Hexagonal Sc2Mn12P7 from first principles

The starting structure is Materials Project mp-1190950.

VASP relaxed the atoms and the lattice in PBE, with PBE PAW potentials (P, Sc_sv, Mn_pv), a 520 eV cutoff, Gaussian smearing of 0.1 eV and 3×3×8 k-points along the computed cell's own vectors. The spins are collinear and spin–orbit coupling is left out, so no moment has an orbital part. An atom's moment is the part within a sphere round it, so the atoms' moments needn't add up to the cell's. In a test, such moments on V to Ni lay typically 0.2 to 0.4 μB from measured ordered moments. In a test, a search of spin orders like the one below ended with antiparallel spins for three in four known antiferromagnets, and with parallel ones for seven in eight ferromagnets.

Computing times, on virtual CPUs of a shared Intel Xeon server
Method | k-points | Work | Runs | Total CPU time
PBE (VASP) | 3×3×8 | 1 cell of 21 atoms, relaxed | 6 | 19 h
A total includes any relaxation, mostly from another method's geometry, and further runs for band edges, spin states, other properties or references, whose cells and meshes can differ.

The PBE formation energy is against the pure elements, each relaxed by the same method, and has no fitted corrections. In a test on known compounds, such values lay typically 0.05 eV per atom from measured enthalpies, and over 0.18 in one case of ten. It doesn't show whether the crystal is stable against other compounds.

Property | Method and value
Net spin moment of the 21-atom cell | PBE gives 18.98 μB
Formation energy | PBE gives −0.720 eV/atom
Volume | PBE gives 12.31 Å³ per atom

In PBE the state given has parallel spins, and no gap or one of under 0.1 eV. Its spins started with sizes of 4 μB on Mn. The crystal was first relaxed from a start with parallel spins, and two other patterns of signs were then tried at that geometry. The first state is the one given. The nearest other had antiparallel spins that don't cancel, with a net moment of 2.25 μB for this cell, and lay 109 meV per atom of Mn above it. An order that wasn't tried may lie lower. The relaxation kept the symmetry of the atoms and their starting spins. Any distortions of under 0.02 Å were then averaged out.

The crystal is hexagonal, P-6 (No. 174), with a = 9.328 Å, c = 3.430 Å. These and the sites are of the conventional cell, and the computed one has 21 atoms.

Element | Site | Position | Spin moment in PBE (μB)
P | 3j | 0.4610, 0.0846, 0 | −0.07
P | 3k | 0.2051, 0.2481, 1/2 | −0.06
P | 1c | 1/3, 2/3, 0 | −0.08
Sc | 1a | 0, 0, 0 | −0.10
Sc | 1f | 2/3, 1/3, 1/2 | −0.09
Mn | 3j | 0.3870, 0.2888, 0 | 1.37
Mn | 3j | 0.1738, 0.3909, 0 | 0.99
Mn | 3k | 0.2839, 0.0521, 1/2 | 1.69
Mn | 3k | 0.0979, 0.5653, 1/2 | 2.41